Relaxed structures: BaZnPF

In BaZnPF, every P atom was replaced by N, As or Sb. Each began in the structure of BaZnPF, and the atoms and the lattice relaxed within its symmetry.

BaZnPF (P4/nmm), relaxed in LAK (VASP):
{"group": "P4/nmm", "origin": 2, "cell": {"a": 4.179, "c": 9.598}, "sites": [["Ba", "2c", 0.25, 0.25, 0.6677], ["F", "2b", 0.25, 0.75, 0.5], ["P", "2c", 0.25, 0.25, 0.1467], ["Zn", "2a", 0.25, 0.75, 0]]}

BaZnNF (P4/nmm), relaxed in LAK (VASP):
{"group": "P4/nmm", "origin": 2, "cell": {"a": 3.822, "c": 9.066}, "sites": [["Ba", "2c", 0.25, 0.25, 0.693], ["F", "2b", 0.25, 0.75, 0.5], ["N", "2c", 0.25, 0.25, 0.118], ["Zn", "2a", 0.25, 0.75, 0]]}

BaZnAsF (P4/nmm), relaxed in PBE (VASP):
{"group": "P4/nmm", "origin": 2, "cell": {"a": 4.271, "c": 9.606}, "sites": [["As", "2c", 0.25, 0.25, 0.1568], ["Ba", "2c", 0.25, 0.25, 0.6634], ["F", "2b", 0.25, 0.75, 0.5], ["Zn", "2a", 0.25, 0.75, 0]]}

BaZnAsF (P4/nmm), relaxed in LAK (VASP):
{"group": "P4/nmm", "origin": 2, "cell": {"a": 4.281, "c": 9.687}, "sites": [["As", "2c", 0.25, 0.25, 0.1546], ["Ba", "2c", 0.25, 0.25, 0.6616], ["F", "2b", 0.25, 0.75, 0.5], ["Zn", "2a", 0.25, 0.75, 0]]}

BaZnSbF (P4/nmm), relaxed in PBE (VASP):
{"group": "P4/nmm", "origin": 2, "cell": {"a": 4.482, "c": 9.839}, "sites": [["Ba", "2c", 0.25, 0.25, 0.6497], ["F", "2b", 0.25, 0.75, 0.5], ["Sb", "2c", 0.25, 0.25, 0.1666], ["Zn", "2a", 0.25, 0.75, 0]]}

BaZnSbF (P4/nmm), relaxed in LAK (VASP):
{"group": "P4/nmm", "origin": 2, "cell": {"a": 4.518, "c": 9.887}, "sites": [["Ba", "2c", 0.25, 0.25, 0.6463], ["F", "2b", 0.25, 0.75, 0.5], ["Sb", "2c", 0.25, 0.25, 0.1658], ["Zn", "2a", 0.25, 0.75, 0]]}

BaZnAsF (P4/nmm), held on the lattice of BaZnPF, relaxed in PBE (VASP):
{"group": "P4/nmm", "origin": 2, "cell": {"a": 4.171, "c": 9.52}, "sites": [["As", "2c", 0.25, 0.25, 0.1592], ["Ba", "2c", 0.25, 0.25, 0.6657], ["F", "2b", 0.25, 0.75, 0.5], ["Zn", "2a", 0.25, 0.75, 0]]}

BaZnAsF (P4/nmm), held on the lattice of BaZnPF, relaxed in LAK (VASP):
{"group": "P4/nmm", "origin": 2, "cell": {"a": 4.179, "c": 9.598}, "sites": [["As", "2c", 0.25, 0.25, 0.1568], ["Ba", "2c", 0.25, 0.25, 0.6641], ["F", "2b", 0.25, 0.75, 0.5], ["Zn", "2a", 0.25, 0.75, 0]]}
